Relaxed structures: CoCu3

Films of CoCu3 with (110) faces were cut to different thicknesses. Each has the bulk's composition, and bare surfaces. Indices refer to the conventional cell of the ordered crystal (Pmmm). On the cubic axes of the simpler crystal in which Co and Cu aren't told apart, (110) is of the type {111}. The in-plane lattice was held at the bulk's, and all atoms relaxed.

The (110) surface of CoCu3 (Pmmm), 4.1 Å film, spin-polarized, relaxed in PBEsol (GPAW):
8
Lattice="4.3644 0 0 0 5.0414 0 0 0 15.0276" pbc="T T F"
Cu 1.391 0 6.486
Cu 3.591 1.261 6.453
Cu 3.591 3.78 6.453
Co 1.427 2.521 6.62
Co 2.729 2.521 8.407
Cu 2.764 0 8.541
Cu 0.564 1.261 8.574
Cu 0.564 3.78 8.574

The (110) surface of CoCu3 (Pmmm), 6.1 Å film, spin-polarized, relaxed in PBEsol (GPAW):
12
Lattice="4.3644 0 0 0 5.0414 0 0 0 17.0553" pbc="T T F"
Cu 1.395 0 6.465
Cu 3.591 1.274 6.471
Cu 3.591 3.767 6.471
Co 1.46 2.521 6.606
Cu 2.77 0 8.528
Cu 0.588 1.259 8.528
Co 2.77 2.521 8.528
Cu 0.588 3.783 8.528
Co 4.08 2.521 10.45
Cu 4.145 0 10.59
Cu 1.949 1.274 10.584
Cu 1.949 3.767 10.584

The (110) surface of CoCu3 (Pmmm), 8.1 Å film, spin-polarized, relaxed in PBEsol (GPAW):
16
Lattice="4.3644 0 0 0 5.0414 0 0 0 19.0829" pbc="T T F"
Cu 1.368 0 6.467
Cu 3.572 1.273 6.453
Cu 3.572 3.769 6.453
Co 1.426 2.521 6.613
Cu 2.759 0 8.501
Cu 0.558 1.27 8.544
Co 2.755 2.521 8.484
Cu 0.558 3.771 8.544
Cu 2.003 1.27 10.538
Cu 2.003 3.771 10.538
Cu 4.167 0 10.582
Co 4.171 2.521 10.599
Co 1.135 2.521 12.47
Cu 1.193 0 12.616
Cu 3.353 1.273 12.63
Cu 3.353 3.769 12.63
